Relaxed structures: GeBi2Sb2Te7

In GeBi2Sb2Te7, one Te atom in 21 (next to 3 Ge and 3 Sb) was replaced by P or I. All runs used one cell of 36 atoms, in which the atoms and the lattice relaxed.

P substituting for Te (next to 3 Ge and 3 Sb) in GeBi2Sb2Te7 (P-3m1), 1 in 21, relaxed in rev-vdW-DF2 (VASP):
{"group": "P31m", "cell": {"a": 7.467, "c": 23.739}, "sites": [["Bi", "1a", 0, 0, 0.9125], ["Bi", "2b", "1/3", "2/3", 0.9126], ["Bi", "3c", 0, 0.667, 0.0895], ["Ge", "3c", 0, 0.2852, 0.4913], ["P", "1a", 0, 0, 0.4301], ["Sb", "1a", 0, 0, 0.6459], ["Sb", "2b", "1/3", "2/3", 0.6522], ["Sb", "3c", 0, 0.6743, 0.3518], ["Te", "1a", 0, 0, 0.1655], ["Te", "2b", "1/3", "2/3", 0.1652], ["Te", "2b", "1/3", "2/3", 0.4316], ["Te", "3c", 0, 0.3326, 0.7236], ["Te", "3c", 0, 0.3333, 0.0014], ["Te", "3c", 0, 0.3397, 0.2789], ["Te", "3c", 0, 0.6657, 0.5674], ["Te", "3c", 0, 0.6668, 0.837]]}

I substituting for Te (next to 3 Ge and 3 Sb) in GeBi2Sb2Te7 (P-3m1), 1 in 21, relaxed in rev-vdW-DF2 (VASP):
{"group": "P31m", "cell": {"a": 7.603, "c": 23.657}, "sites": [["Bi", "1a", 0, 0, 0.9125], ["Bi", "2b", "1/3", "2/3", 0.9125], ["Bi", "3c", 0, 0.6657, 0.0861], ["Ge", "3c", 0, 0.3518, 0.5045], ["I", "1a", 0, 0, 0.4299], ["Sb", "1a", 0, 0, 0.658], ["Sb", "2b", "1/3", "2/3", 0.653], ["Sb", "3c", 0, 0.6521, 0.3451], ["Te", "1a", 0, 0, 0.1599], ["Te", "2b", "1/3", "2/3", 0.1602], ["Te", "2b", "1/3", "2/3", 0.4299], ["Te", "3c", 0, 0.3328, 0.2752], ["Te", "3c", 0, 0.3331, 0.9993], ["Te", "3c", 0, 0.3349, 0.724], ["Te", "3c", 0, 0.6666, 0.8384], ["Te", "3c", 0, 0.6688, 0.5701]]}
